Relaxed structures from a DFT study of Co on Al's site in AlN (P63mc)

They can include metastable forms and reference structures, such as a clean host or a free molecule. Learned potentials proposed many of the starting structures, and made any amorphous part.

A periodic cell (Al31CoN32, net moment 4 μB), relaxed in HSE06:
64
Lattice="7.7677 2.6908 -4.9791 -1.5535 8.0724 -4.9791 7.7677 2.6908 4.9791" pbc="T T T"
N 7.767 9.865 -8.052
N 4.657 9.864 -8.048
Al 3.104 8.968 -7.459
Al 6.213 8.969 -7.461
N 4.66 6.28 -5.561
N 7.777 6.323 -5.586
N 3.114 8.97 -5.56
N 6.214 8.973 -5.562
N 9.326 8.972 -5.563
N 10.873 11.655 -5.561
Al 4.644 4.49 -4.967
Co 7.76 4.48 -4.986
Al 0.002 7.173 -4.972
Al 3.105 7.177 -4.972
Al 6.211 7.179 -4.973
Al 9.328 7.182 -4.968
Al 4.662 9.867 -4.971
Al 7.769 9.863 -4.975
Al 10.874 9.866 -4.971
Al 12.425 12.544 -4.966
N 1.554 4.486 -3.077
N 4.654 4.486 -3.069
N 10.874 4.485 -3.068
N 3.106 7.176 -3.073
N 6.211 7.178 -3.074
N 9.318 7.175 -3.07
N 12.425 7.177 -3.071
N 4.659 9.867 -3.072
N 7.766 9.863 -3.077
N 10.872 9.867 -3.07
N 13.975 9.869 -3.077
N 7.758 4.48 -3.026
Al 3.103 3.587 -2.482
Al 6.202 3.582 -2.476
Al 9.323 3.582 -2.48
Al 1.554 6.277 -2.484
Al 4.659 6.279 -2.483
Al 7.762 6.283 -2.481
Al 10.873 6.279 -2.481
Al 3.107 8.968 -2.481
Al 6.213 8.971 -2.484
Al 9.319 8.97 -2.482
Al 12.427 8.97 -2.483
N 1.599 0.885 -0.604
N 3.109 3.589 -0.581
N 6.209 3.586 -0.577
N 9.324 3.585 -0.579
N 4.66 6.279 -0.583
N 7.765 6.282 -0.58
N 10.867 6.277 -0.583
N 13.934 6.254 -0.583
N 6.215 8.97 -0.583
N 9.322 8.967 -0.583
Al 3.118 1.798 0.012
Al 4.659 4.487 0.008
Al 7.766 4.484 -0.002
Al 10.875 4.485 0.005
Al 6.211 7.177 0.005
Al 9.319 7.175 0.005
N 7.764 4.485 1.904
N 10.876 4.488 1.903
Al 6.211 3.587 2.491
Al 9.323 3.586 2.482
Al 7.766 6.282 2.482

A periodic cell (Al31CoN32, charge -1, net moment 3 μB), relaxed in HSE06:
64
Lattice="7.7677 2.6908 -4.9791 -1.5535 8.0724 -4.9791 7.7677 2.6908 4.9791" pbc="T T T"
N 4.656 9.866 -8.051
N 7.77 9.861 -8.047
Al 3.106 8.973 -7.457
Al 6.211 8.971 -7.462
N 4.656 6.281 -5.56
N 7.763 6.393 -5.603
N 3.123 8.971 -5.559
N 6.208 8.986 -5.565
N 9.337 8.976 -5.56
N 10.876 11.642 -5.56
Co 7.766 4.485 -4.961
Al 0.006 7.181 -4.976
Al 3.103 7.177 -4.976
Al 6.219 7.183 -4.979
Al 9.309 7.174 -4.977
Al 4.662 9.87 -4.971
Al 7.773 9.859 -4.976
Al 10.877 9.864 -4.969
Al 12.422 12.568 -4.978
N 1.558 4.486 -3.079
N 4.653 4.485 -3.071
N 10.88 4.484 -3.068
N 3.105 7.176 -3.075
N 6.209 7.181 -3.071
N 9.319 7.178 -3.071
N 12.416 7.185 -3.082
N 4.661 9.861 -3.079
N 7.766 9.858 -3.082
N 10.869 9.869 -3.068
N 13.967 9.871 -3.082
N 7.767 4.484 -2.933
Al -0.005 3.592 -2.478
Al 3.104 3.586 -2.483
Al 6.218 3.592 -2.478
Al 9.317 3.589 -2.476
Al 1.555 6.274 -2.479
Al 4.661 6.277 -2.49
Al 7.765 6.272 -2.478
Al 10.871 6.278 -2.483
Al 3.111 8.97 -2.479
Al 6.213 8.972 -2.483
Al 9.316 8.967 -2.478
Al 12.425 8.971 -2.479
N 1.653 0.838 -0.624
N 3.106 3.586 -0.583
N 6.197 3.584 -0.569
N 9.338 3.577 -0.567
N 13.88 6.225 -0.624
N 4.66 6.278 -0.589
N 7.761 6.295 -0.569
N 10.856 6.274 -0.586
N 6.213 8.97 -0.583
N 9.327 8.954 -0.58
Al 3.105 1.784 0.003
Al 4.653 4.485 0.005
Al 7.768 4.484 -0.019
Al 10.884 4.483 0.003
Al 6.209 7.181 0.006
Al 9.318 7.171 0.009
Al 12.424 7.167 0
N 7.764 4.486 1.892
N 10.881 4.489 1.897
Al 6.207 3.588 2.501
Al 9.323 3.586 2.5

A periodic cell (Al31CoN32, charge -2, net moment 2 μB), relaxed in HSE06:
64
Lattice="7.7677 2.6908 -4.9791 -1.5535 8.0724 -4.9791 7.7677 2.6908 4.9791" pbc="T T T"
N 4.653 9.863 -8.049
N 7.773 9.853 -8.041
Al 3.102 8.979 -7.45
Al 6.208 8.97 -7.455
N 4.64 6.289 -5.562
N 7.753 6.46 -5.636
N 3.125 8.977 -5.554
N 6.199 8.991 -5.56
N 9.348 8.972 -5.555
N 10.884 11.635 -5.556
Al 4.677 4.483 -4.977
Co 7.826 4.457 -4.954
Al 9.293 7.15 -4.977
Al 0.004 7.187 -4.972
Al 3.092 7.183 -4.975
Al 6.223 7.162 -4.979
Al 7.776 9.848 -4.98
Al 4.659 9.875 -4.969
Al 10.878 9.863 -4.965
Al 12.429 12.588 -4.977
N 1.56 4.486 -3.084
N 4.646 4.488 -3.067
N 10.891 4.485 -3.061
N 3.102 7.177 -3.073
N 6.205 7.185 -3.068
N 9.321 7.183 -3.069
N 12.41 7.192 -3.087
N 4.663 9.861 -3.081
N 7.762 9.852 -3.089
N 10.863 9.873 -3.064
N 13.956 9.873 -3.089
N 7.768 4.481 -2.826
Al -0.009 3.588 -2.476
Al 3.101 3.586 -2.484
Al 6.222 3.598 -2.491
Al 9.313 3.594 -2.483
Al 1.554 6.267 -2.471
Al 4.663 6.277 -2.491
Al 7.764 6.261 -2.495
Al 10.87 6.28 -2.476
Al 3.118 8.972 -2.472
Al 6.212 8.973 -2.482
Al 9.31 8.967 -2.475
Al 12.421 8.973 -2.477
N 1.711 0.803 -0.654
N 3.107 3.589 -0.586
N 6.182 3.581 -0.566
N 9.356 3.566 -0.561
N 13.828 6.205 -0.648
N 4.659 6.278 -0.59
N 7.757 6.309 -0.568
N 10.851 6.279 -0.583
N 9.325 8.946 -0.578
N 6.213 8.969 -0.583
Al 7.769 4.483 -0.059
Al 3.089 1.787 0.008
Al 4.649 4.484 0.005
Al 10.892 4.486 -0.002
Al 6.208 7.184 0.004
Al 9.314 7.169 0.009
N 7.764 4.486 1.866
N 10.884 4.494 1.889
Al 6.21 3.596 2.507
Al 9.321 3.588 2.493

A periodic cell (Al31CoN32, charge -4), relaxed in HSE06:
64
Lattice="7.7677 2.6908 -4.9791 -1.5535 8.0724 -4.9791 7.7677 2.6908 4.9791" pbc="T T T"
N 4.629 9.842 -8.024
N 7.793 9.743 -7.945
Al 6.197 8.947 -7.445
Al 3.052 8.98 -7.426
N 4.616 6.293 -5.551
N 7.727 6.411 -5.627
N 6.155 8.973 -5.565
N 9.368 8.93 -5.54
N 3.059 8.984 -5.527
N 10.922 11.622 -5.54
Al 7.771 9.83 -5.072
Al 9.274 7.077 -4.955
Al 3.048 7.198 -4.966
Al 6.211 7.16 -4.987
Al 4.609 9.858 -4.962
Al 10.873 9.855 -4.951
Al 12.478 12.63 -4.956
Al -0.135 7.375 -4.901
Co 8.241 4.204 -4.639
N 7.756 9.814 -3.192
N 1.557 4.449 -3.079
N 4.625 4.481 -3.079
N 3.109 7.163 -3.057
N 6.189 7.192 -3.079
N 12.407 7.204 -3.082
N 4.683 9.864 -3.079
N 13.937 9.854 -3.082
N 10.985 4.507 -2.965
N 9.317 7.198 -3.044
N 10.848 9.871 -3.047
Al 9.283 3.599 -2.672
N 7.662 4.535 -2.713
Al 3.089 3.552 -2.493
Al 6.175 3.573 -2.482
Al 4.665 6.265 -2.487
Al 7.751 6.304 -2.482
Al 10.875 6.287 -2.465
Al 6.227 8.987 -2.493
Al 12.402 8.974 -2.466
Al 1.571 6.22 -2.445
Al 3.157 8.965 -2.445
Al 9.275 8.995 -2.447
N 1.726 0.787 -0.958
N 3.103 3.591 -0.6
N 6.139 3.554 -0.568
N 9.349 3.561 -0.612
N 13.836 6.231 -0.647
N 4.66 6.268 -0.585
N 7.75 6.344 -0.568
N 10.832 6.311 -0.585
N 6.2 8.955 -0.6
N 9.275 8.987 -0.549
Al 7.749 4.484 -0.182
Al 10.898 4.483 -0.093
Al 4.63 4.469 0.012
Al 6.203 7.194 0.012
Al 9.293 7.208 0.017
Al 12.431 7.169 -0.008
Al 2.858 1.795 0.079
N 7.728 4.496 1.769
N 10.905 4.505 1.787
Al 9.307 3.586 2.276
Al 6.226 3.604 2.512
Al 7.75 6.243 2.511

A periodic cell (Al31CoN32, charge -3, net moment 1 μB), relaxed in HSE06:
64
Lattice="7.7677 2.6908 -4.9791 -1.5535 8.0724 -4.9791 7.7677 2.6908 4.9791" pbc="T T T"
N 7.776 9.84 -8.037
N 4.639 9.863 -8.04
Al 6.2 8.977 -7.46
Al 3.076 8.987 -7.43
N 4.627 6.296 -5.558
N 7.706 6.438 -5.642
N 6.175 8.997 -5.573
N 9.346 8.929 -5.547
N 3.082 8.993 -5.535
N 10.906 11.624 -5.545
Al -0.023 7.191 -4.974
Al 3.072 7.201 -4.97
Al 6.204 7.181 -4.988
Al 7.776 9.836 -5.021
Al 10.865 9.849 -4.962
Al 4.626 9.873 -4.963
Al 12.444 12.605 -4.971
Al 9.282 7.032 -4.946
Co 8.202 4.467 -4.767
N 1.552 4.477 -3.084
N 4.643 4.493 -3.085
N 3.104 7.17 -3.064
N 6.199 7.191 -3.075
N 12.417 7.2 -3.077
N 7.761 9.831 -3.139
N 4.675 9.865 -3.075
N 10.859 9.879 -3.056
N 13.947 9.877 -3.09
N 10.945 4.491 -2.995
N 9.326 7.199 -3.033
N 7.699 4.513 -2.762
Al 9.292 3.631 -2.574
Al 3.103 3.585 -2.501
Al 6.188 3.589 -2.474
Al 1.554 6.254 -2.456
Al 4.663 6.272 -2.49
Al 7.762 6.29 -2.477
Al 10.879 6.284 -2.465
Al 3.14 8.966 -2.457
Al 6.219 8.98 -2.493
Al 9.304 8.982 -2.468
Al 12.414 8.98 -2.472
N 1.741 0.719 -0.789
N 3.143 3.618 -0.624
N 6.17 3.575 -0.559
N 9.352 3.563 -0.593
N 13.868 6.223 -0.632
N 4.661 6.28 -0.588
N 7.757 6.323 -0.559
N 10.856 6.286 -0.577
N 9.317 8.948 -0.569
N 6.205 8.957 -0.592
Al 7.766 4.481 -0.098
Al 4.652 4.487 0.011
Al 10.896 4.476 -0.04
Al 6.202 7.184 0.008
Al 9.318 7.176 0.012
Al 12.454 7.17 -0.01
Al 2.933 1.842 0.058
N 7.76 4.489 1.834
N 10.886 4.5 1.848
Al 9.319 3.575 2.406
Al 6.229 3.601 2.526
Al 7.748 6.269 2.502

A periodic cell (Al31CoN32, charge +2), relaxed in HSE06:
64
Lattice="7.7677 2.6908 -4.9791 -1.5535 8.0724 -4.9791 7.7677 2.6908 4.9791" pbc="T T T"
N 4.658 9.857 -8.05
N 7.765 9.861 -8.05
Al 6.214 8.964 -7.456
N 4.654 6.281 -5.565
N 3.102 8.971 -5.561
N 6.215 8.963 -5.556
N 9.316 8.965 -5.562
N 10.875 11.666 -5.563
N 7.766 6.261 -5.533
Al 4.628 4.515 -4.957
Co 7.768 4.484 -4.968
Al 3.098 7.18 -4.967
Al 6.17 7.188 -4.958
Al 9.36 7.192 -4.959
Al 4.66 9.862 -4.98
Al 7.766 9.859 -4.975
Al 10.871 9.868 -4.971
Al 12.432 12.514 -4.958
N 1.542 4.477 -3.068
N 4.651 4.489 -3.071
N 7.767 4.485 -3.114
N 10.877 4.488 -3.071
N 3.101 7.177 -3.069
N 6.206 7.18 -3.071
N 9.327 7.182 -3.072
N 12.433 7.173 -3.064
N 4.661 9.879 -3.068
N 7.764 9.877 -3.061
N 10.872 9.867 -3.074
N 13.986 9.862 -3.064
Al 3.098 3.586 -2.484
Al 6.155 3.553 -2.489
Al 9.377 3.555 -2.482
Al 1.558 6.272 -2.483
Al 4.649 6.285 -2.475
Al 7.768 6.346 -2.489
Al 10.878 6.28 -2.477
Al 3.114 8.967 -2.484
Al 6.21 8.977 -2.484
Al 9.327 8.981 -2.481
Al 12.421 8.973 -2.488
Al 10.867 11.649 -2.482
N 3.113 3.591 -0.583
N 6.222 3.59 -0.599
N 9.32 3.588 -0.593
N 4.658 6.279 -0.577
N 7.769 6.269 -0.599
N 10.88 6.279 -0.577
N 13.996 6.287 -0.554
N 6.213 8.962 -0.583
N 9.317 8.972 -0.581
N 1.537 0.906 -0.548
Al 3.143 1.821 0.022
Al 4.664 4.494 0.002
Al 7.77 4.482 -0.009
Al 10.88 4.488 0.004
Al 6.207 7.167 0.002
Al 9.324 7.176 -0.002
Al 7.761 9.821 0.022
N 7.765 4.486 1.895
N 10.864 4.482 1.917
Al 6.217 3.594 2.453
Al 9.311 3.593 2.453
Al 7.764 6.272 2.453

A periodic cell (Al31CoN32, charge +1, net moment 5 μB), relaxed in HSE06:
64
Lattice="7.7677 2.6908 -4.9791 -1.5535 8.0724 -4.9791 7.7677 2.6908 4.9791" pbc="T T T"
N 4.66 9.865 -8.049
N 7.768 9.854 -8.045
Al 3.103 8.967 -7.458
Al 6.213 8.965 -7.455
N 4.64 6.289 -5.562
N 9.313 8.95 -5.557
N 3.118 8.974 -5.559
N 6.216 8.961 -5.557
N 10.886 11.676 -5.557
N 7.723 6.245 -5.542
Al 4.626 4.519 -4.952
Co 7.795 4.464 -5.015
Al 0.007 7.146 -4.955
Al 3.091 7.184 -4.965
Al 6.167 7.183 -4.952
Al 9.337 7.162 -4.954
Al 4.667 9.873 -4.975
Al 7.765 9.862 -4.975
Al 10.869 9.869 -4.969
Al 12.445 12.549 -4.954
N 1.537 4.473 -3.065
N 4.645 4.492 -3.065
N 7.771 4.482 -3.147
N 10.886 4.49 -3.066
N 3.099 7.179 -3.064
N 6.2 7.184 -3.065
N 9.321 7.176 -3.07
N 12.427 7.18 -3.073
N 4.662 9.885 -3.065
N 7.766 9.871 -3.07
N 10.868 9.869 -3.073
N 13.978 9.864 -3.072
Al 3.097 3.583 -2.479
Al 6.184 3.579 -2.502
Al 9.353 3.569 -2.504
Al 1.555 6.268 -2.479
Al 4.649 6.285 -2.47
Al 7.76 6.308 -2.502
Al 10.877 6.28 -2.476
Al 3.116 8.972 -2.479
Al 6.213 8.979 -2.479
Al 9.321 8.973 -2.479
Al 12.419 8.974 -2.484
N 1.586 0.882 -0.556
N 3.109 3.584 -0.579
N 6.223 3.594 -0.605
N 9.322 3.586 -0.604
N 4.654 6.282 -0.575
N 7.765 6.266 -0.605
N 10.878 6.28 -0.578
N 13.982 6.334 -0.562
N 6.218 8.971 -0.579
N 9.321 8.958 -0.579
Al 3.139 1.803 0.024
Al 4.664 4.489 0
Al 7.774 4.48 -0.003
Al 10.876 4.488 0.004
Al 6.211 7.17 0.001
Al 9.316 7.166 0.003
N 7.774 4.479 1.903
N 10.87 4.483 1.909
Al 6.214 3.605 2.47
Al 9.327 3.585 2.489
Al 7.753 6.266 2.468

A periodic cell (Al31CoN32, charge +1, net moment 5 μB), relaxed in DD-RSH-CAM:
64
Lattice="7.7677 2.6908 -4.9791 -1.5535 8.0724 -4.9791 7.7677 2.6908 4.9791" pbc="T T T"
N 4.659 9.865 -8.051
N 7.764 9.864 -8.052
Al 3.103 8.963 -7.462
Al 6.213 8.966 -7.458
N 4.66 6.279 -5.562
N 7.766 6.279 -5.559
N 3.107 8.968 -5.562
N 6.216 8.969 -5.561
N 9.315 8.969 -5.564
N 10.871 11.664 -5.563
Al 4.63 4.502 -4.962
Co 7.77 4.482 -4.982
Al 3.103 7.177 -4.971
Al 6.183 7.191 -4.961
Al 9.349 7.192 -4.961
Al 4.661 9.865 -4.974
Al 7.766 9.867 -4.972
Al 10.872 9.867 -4.972
Al 12.428 12.524 -4.961
N 1.551 4.484 -3.071
N 4.657 4.488 -3.073
N 7.763 4.485 -3.078
N 10.873 4.488 -3.073
N 3.105 7.177 -3.072
N 6.209 7.176 -3.072
N 9.321 7.175 -3.071
N 12.428 7.177 -3.07
N 4.66 9.869 -3.071
N 7.766 9.867 -3.069
N 10.872 9.867 -3.074
N 13.981 9.865 -3.07
Al 3.103 3.588 -2.483
Al 6.178 3.568 -2.474
Al 9.352 3.568 -2.476
Al 1.556 6.277 -2.484
Al 4.654 6.281 -2.476
Al 7.765 6.317 -2.475
Al 10.878 6.28 -2.479
Al 3.109 8.968 -2.484
Al 6.213 8.972 -2.483
Al 9.324 8.973 -2.484
Al 12.423 8.972 -2.485
N 1.555 0.896 -0.58
N 3.108 3.588 -0.582
N 6.217 3.589 -0.586
N 9.316 3.59 -0.587
N 4.658 6.279 -0.579
N 7.767 6.273 -0.587
N 10.874 6.276 -0.582
N 13.979 6.279 -0.579
N 6.214 8.967 -0.582
N 9.321 8.97 -0.584
Al 3.135 1.81 0.017
Al 4.661 4.491 0.006
Al 7.766 4.484 0.008
Al 10.873 4.485 0.007
Al 6.209 7.171 0.005
Al 9.321 7.176 0.005
Al 7.767 9.834 0.016
N 7.767 4.485 1.911
N 10.873 4.486 1.91
Al 6.212 3.587 2.461
Al 9.324 3.586 2.463
Al 7.766 6.28 2.461

A periodic cell (Al31CoN32, net moment 4 μB), relaxed in DD-RSH-CAM:
64
Lattice="7.7677 2.6908 -4.9791 -1.5535 8.0724 -4.9791 7.7677 2.6908 4.9791" pbc="T T T"
N 4.657 9.867 -8.052
N 7.769 9.864 -8.05
Al 3.107 8.969 -7.46
Al 6.211 8.971 -7.463
N 4.658 6.281 -5.562
N 7.763 6.324 -5.592
N 3.117 8.969 -5.56
N 6.213 8.977 -5.563
N 9.325 8.971 -5.562
N 10.873 11.656 -5.56
Al 4.639 4.489 -4.968
Co 7.767 4.474 -4.993
Al 0.007 7.165 -4.971
Al 3.104 7.177 -4.972
Al 6.208 7.186 -4.974
Al 9.318 7.179 -4.974
Al 4.662 9.869 -4.972
Al 7.769 9.863 -4.972
Al 10.873 9.867 -4.972
Al 12.421 12.554 -4.971
N 1.555 4.486 -3.077
N 4.657 4.485 -3.069
N 10.877 4.484 -3.066
N 3.106 7.176 -3.073
N 6.213 7.177 -3.073
N 9.316 7.174 -3.073
N 12.421 7.179 -3.076
N 4.659 9.865 -3.074
N 7.767 9.863 -3.073
N 10.871 9.867 -3.071
N 13.973 9.872 -3.079
N 7.769 4.476 -3.027
Al 3.105 3.588 -2.481
Al 6.209 3.584 -2.474
Al 9.328 3.58 -2.471
Al 1.556 6.276 -2.482
Al 4.66 6.279 -2.485
Al 7.765 6.279 -2.479
Al 10.871 6.279 -2.483
Al 3.11 8.967 -2.48
Al 6.213 8.971 -2.483
Al 9.321 8.967 -2.482
Al 12.426 8.97 -2.484
N 1.607 0.877 -0.592
N 3.105 3.588 -0.581
N 6.208 3.589 -0.575
N 9.325 3.584 -0.573
N 4.658 6.28 -0.585
N 7.764 6.282 -0.578
N 10.865 6.275 -0.584
N 13.928 6.265 -0.594
N 6.213 8.973 -0.583
N 9.325 8.962 -0.584
Al 3.124 1.797 0.013
Al 4.655 4.488 0.005
Al 7.766 4.484 0.004
Al 10.875 4.485 0.008
Al 6.209 7.178 0.004
Al 9.319 7.173 0.006
N 7.765 4.484 1.912
N 10.876 4.487 1.906
Al 6.204 3.586 2.486
Al 9.328 3.584 2.49
Al 7.764 6.289 2.479

A periodic cell (Al31CoN32, charge -1, net moment 3 μB), relaxed in DD-RSH-CAM:
64
Lattice="7.7677 2.6908 -4.9791 -1.5535 8.0724 -4.9791 7.7677 2.6908 4.9791" pbc="T T T"
N 4.657 9.869 -8.053
N 7.77 9.864 -8.049
Al 3.109 8.973 -7.459
Al 6.212 8.974 -7.464
N 4.66 6.278 -5.56
N 7.763 6.414 -5.608
N 3.13 8.968 -5.562
N 6.208 8.993 -5.567
N 9.338 8.982 -5.563
N 10.871 11.638 -5.563
Co 7.766 4.485 -4.967
Al 0.015 7.175 -4.979
Al 3.107 7.175 -4.978
Al 6.219 7.192 -4.982
Al 9.31 7.184 -4.98
Al 4.663 9.872 -4.97
Al 7.773 9.86 -4.975
Al 10.878 9.864 -4.97
Al 12.415 12.562 -4.981
N 1.56 4.489 -3.079
N 4.655 4.485 -3.072
N 10.878 4.482 -3.071
N 3.106 7.176 -3.078
N 6.21 7.179 -3.072
N 9.316 7.176 -3.074
N 12.412 7.186 -3.083
N 4.66 9.858 -3.08
N 7.767 9.854 -3.082
N 10.869 9.868 -3.069
N 13.965 9.874 -3.082
N 7.767 4.485 -2.917
Al -0.005 3.6 -2.479
Al 3.105 3.586 -2.483
Al 6.217 3.593 -2.469
Al 9.316 3.59 -2.467
Al 1.555 6.277 -2.481
Al 4.662 6.277 -2.491
Al 7.764 6.273 -2.469
Al 10.868 6.277 -2.484
Al 3.109 8.968 -2.481
Al 6.213 8.971 -2.483
Al 9.318 8.965 -2.479
Al 12.425 8.97 -2.479
N 1.671 0.828 -0.629
N 3.104 3.585 -0.583
N 6.195 3.586 -0.562
N 9.335 3.579 -0.56
N 13.862 6.214 -0.629
N 4.66 6.278 -0.59
N 7.759 6.295 -0.562
N 10.85 6.271 -0.588
N 9.334 8.949 -0.583
N 6.214 8.972 -0.583
Al 3.114 1.78 -0.001
Al 4.65 4.486 0.006
Al 7.766 4.485 -0.01
Al 10.882 4.482 0.004
Al 6.207 7.183 0.006
Al 9.317 7.17 0.01
Al 12.415 7.162 -0.003
N 7.764 4.486 1.903
N 10.884 4.49 1.896
Al 6.2 3.585 2.5
Al 9.329 3.583 2.499

A periodic cell (Al31CoN32, charge -2, net moment 2 μB), relaxed in DD-RSH-CAM:
64
Lattice="7.7677 2.6908 -4.9791 -1.5535 8.0724 -4.9791 7.7677 2.6908 4.9791" pbc="T T T"
N 4.654 9.866 -8.051
N 7.771 9.857 -8.045
Al 3.105 8.978 -7.452
Al 6.209 8.973 -7.456
N 4.645 6.286 -5.562
N 7.756 6.484 -5.643
N 3.131 8.974 -5.557
N 6.199 8.999 -5.563
N 9.349 8.98 -5.559
N 10.877 11.63 -5.559
Al 4.673 4.477 -4.979
Co 7.822 4.461 -4.958
Al 0.013 7.181 -4.978
Al 3.098 7.181 -4.978
Al 6.225 7.17 -4.982
Al 9.295 7.16 -4.981
Al 4.659 9.875 -4.967
Al 7.776 9.85 -4.979
Al 10.879 9.862 -4.966
Al 12.42 12.579 -4.981
N 1.563 4.489 -3.085
N 4.647 4.488 -3.068
N 10.888 4.484 -3.064
N 3.103 7.176 -3.075
N 6.206 7.183 -3.07
N 9.319 7.18 -3.072
N 12.407 7.192 -3.087
N 7.763 9.849 -3.089
N 4.662 9.857 -3.081
N 10.864 9.872 -3.065
N 13.955 9.876 -3.09
N 7.767 4.48 -2.805
Al -0.008 3.596 -2.477
Al 3.102 3.587 -2.484
Al 6.222 3.6 -2.481
Al 9.313 3.595 -2.474
Al 1.553 6.271 -2.474
Al 4.663 6.277 -2.492
Al 7.763 6.26 -2.486
Al 10.868 6.279 -2.477
Al 3.115 8.97 -2.475
Al 6.212 8.971 -2.482
Al 9.312 8.965 -2.477
Al 12.422 8.973 -2.477
N 1.722 0.795 -0.658
N 13.813 6.191 -0.652
N 3.106 3.588 -0.587
N 6.181 3.582 -0.558
N 9.353 3.568 -0.554
N 4.659 6.278 -0.591
N 7.756 6.309 -0.561
N 10.846 6.276 -0.585
N 9.333 8.942 -0.582
N 6.214 8.971 -0.583
Al 3.094 1.782 0.004
Al 4.647 4.484 0.006
Al 7.767 4.485 -0.049
Al 10.89 4.484 0
Al 6.207 7.185 0.004
Al 9.315 7.168 0.009
N 7.764 4.486 1.878
N 10.887 4.495 1.89
Al 6.204 3.591 2.507
Al 9.326 3.584 2.494

A periodic cell (Al31CoN32, charge -3, net moment 1 μB), relaxed in DD-RSH-CAM:
64
Lattice="7.7677 2.6908 -4.9791 -1.5535 8.0724 -4.9791 7.7677 2.6908 4.9791" pbc="T T T"
N 7.8 9.83 -7.983
N 4.635 9.857 -8.01
Al 6.208 8.98 -7.453
Al 3.077 8.983 -7.427
N 4.617 6.303 -5.562
N 7.71 6.398 -5.645
N 6.185 8.986 -5.564
N 9.36 8.926 -5.535
N 3.095 8.993 -5.53
N 10.932 11.649 -5.536
Al 3.054 7.203 -4.964
Al 6.207 7.173 -4.998
Al 7.785 9.828 -5.015
Al 4.637 9.869 -4.966
Al 10.879 9.863 -4.959
Co 7.971 4.368 -4.858
Al 9.285 7.031 -4.944
Al -0.104 7.265 -4.943
Al 12.53 12.655 -4.946
N 1.559 4.473 -3.082
N 4.658 4.491 -3.094
N 3.111 7.174 -3.057
N 6.205 7.172 -3.091
N 12.401 7.201 -3.092
N 7.76 9.832 -3.139
N 4.676 9.866 -3.081
N 10.853 9.878 -3.053
N 13.949 9.88 -3.092
N 10.922 4.474 -3.008
N 9.315 7.201 -3.028
N 7.722 4.511 -2.761
Al 3.113 3.585 -2.507
Al 6.202 3.582 -2.459
Al 9.296 3.602 -2.513
Al 4.667 6.272 -2.492
Al 7.765 6.289 -2.458
Al 10.863 6.279 -2.476
Al 6.221 8.963 -2.506
Al 12.409 8.983 -2.477
Al 1.571 6.245 -2.445
Al 3.145 8.971 -2.448
Al 9.293 8.987 -2.448
N 1.788 0.764 -0.813
N 13.852 6.266 -0.663
N 3.146 3.612 -0.632
N 9.362 3.563 -0.571
N 4.666 6.274 -0.59
N 10.847 6.292 -0.588
N 6.21 8.922 -0.631
N 9.292 8.965 -0.551
N 6.18 3.578 -0.549
N 7.758 6.314 -0.549
Al 7.773 4.481 -0.079
Al 2.98 1.838 0.035
Al 4.647 4.488 0.001
Al 10.916 4.486 -0.036
Al 6.202 7.183 0.001
Al 9.308 7.191 0.014
Al 12.427 7.182 -0.02
N 7.762 4.486 1.842
N 10.9 4.508 1.839
Al 9.341 3.576 2.392
Al 6.21 3.604 2.491
Al 7.751 6.272 2.49

A periodic cell (Al31CoN32, charge -4), relaxed in DD-RSH-CAM:
64
Lattice="7.7677 2.6908 -4.9791 -1.5535 8.0724 -4.9791 7.7677 2.6908 4.9791" pbc="T T T"
N 4.633 9.846 -8.024
N 7.789 9.727 -7.925
Al 6.196 8.942 -7.44
Al 3.051 8.981 -7.429
N 7.733 6.419 -5.624
N 6.148 8.969 -5.562
N 4.621 6.29 -5.548
N 9.372 8.934 -5.542
N 3.061 8.979 -5.529
N 10.921 11.617 -5.543
Al 7.767 9.825 -5.08
Al 9.277 7.096 -4.957
Al 3.052 7.196 -4.965
Al 6.214 7.161 -4.982
Al 4.606 9.858 -4.96
Al 12.464 12.618 -4.957
Al -0.117 7.391 -4.898
Al 10.875 9.855 -4.949
Co 8.247 4.199 -4.664
N 7.755 9.806 -3.204
N 1.558 4.445 -3.079
N 4.623 4.483 -3.073
N 3.108 7.164 -3.057
N 6.187 7.192 -3.073
N 12.406 7.206 -3.08
N 4.687 9.866 -3.078
N 13.934 9.853 -3.081
N 9.315 7.194 -3.045
N 10.849 9.87 -3.045
N 10.997 4.519 -2.946
Al 9.288 3.596 -2.681
N 7.653 4.54 -2.725
Al 3.089 3.549 -2.49
Al 6.171 3.576 -2.472
Al 4.661 6.267 -2.482
Al 7.747 6.305 -2.471
Al 10.879 6.291 -2.461
Al 6.229 8.988 -2.49
Al 9.273 8.995 -2.45
Al 12.404 8.972 -2.464
Al 1.57 6.215 -2.445
Al 3.16 8.969 -2.446
N 1.725 0.787 -1.004
N 3.095 3.584 -0.593
N 6.139 3.556 -0.566
N 9.345 3.562 -0.604
N 13.832 6.221 -0.644
N 4.662 6.267 -0.58
N 7.747 6.343 -0.566
N 10.832 6.319 -0.583
N 6.202 8.966 -0.592
N 9.28 8.987 -0.551
Al 7.748 4.485 -0.172
Al 10.9 4.489 -0.101
Al 4.625 4.465 0.015
Al 6.203 7.2 0.015
Al 9.292 7.209 0.019
Al 12.431 7.166 -0.003
Al 2.852 1.771 0.081
N 7.723 4.5 1.77
N 10.911 4.509 1.775
Al 9.312 3.582 2.241
Al 6.224 3.603 2.513
Al 7.75 6.247 2.513
